Relaxed structures: Ge4SiC3

In Ge4SiC3, every Ge atom was replaced by Sn or Pb. Each began in the structure of Ge4SiC3, and the atoms and the lattice relaxed within its symmetry.

Ge4SiC3 (P3m1), unstable to distortion according to a learned potential, relaxed in PBEsol (VASP):
{"group": "P3m1", "cell": {"a": 3.429, "c": 11.605}, "sites": [["C", "1b", "1/3", "2/3", 0.1184], ["C", "1b", "1/3", "2/3", 0.3793], ["C", "1c", "2/3", "1/3", 0.3435], ["Ge", "1a", 0, 0, 0.8447], ["Ge", "1b", "1/3", "2/3", 0.5474], ["Ge", "1b", "1/3", "2/3", 0.9496], ["Ge", "1c", "2/3", "1/3", 0.1737], ["Si", "1a", 0, 0, 0.6434]]}

Sn4SiC3 (P3m1), unstable to distortion according to a learned potential, relaxed in PBEsol (VASP):
{"group": "P3m1", "cell": {"a": 3.084, "c": 16.761}, "sites": [["C", "1b", "1/3", "2/3", 0.1379], ["C", "1b", "1/3", "2/3", 0.3602], ["C", "1c", "2/3", "1/3", 0.3334], ["Si", "1a", 0, 0, 0.6495], ["Sn", "1a", 0, 0, 0.8128], ["Sn", "1b", "1/3", "2/3", 0.008], ["Sn", "1b", "1/3", "2/3", 0.4979], ["Sn", "1c", "2/3", "1/3", 0.2003]]}
